Relaxed structures: EuGeN2

Films of EuGeN2 with (11-20) faces were cut to different thicknesses. Each has the bulk's composition, and bare surfaces. Indices refer to the conventional cell of the ordered crystal (P3m1). The in-plane lattice was held at the bulk's, and all atoms relaxed.

The (11-20) surface of EuGeN2 (P3m1), 3.5 Å film, spin-polarized, relaxed in PBEsol (VASP):
8
Lattice="5.8858 0 0 0 6.0139 0 0 0 14.736" pbc="T T F"
Eu 2.802 2.814 6.385
N 3.955 4.778 6.69
Ge 5.689 4.958 6.969
N 0.798 0.481 7.28
N 0.798 3.488 7.456
Ge 5.689 1.951 7.767
N 3.955 1.771 8.046
Eu 2.802 5.821 8.351
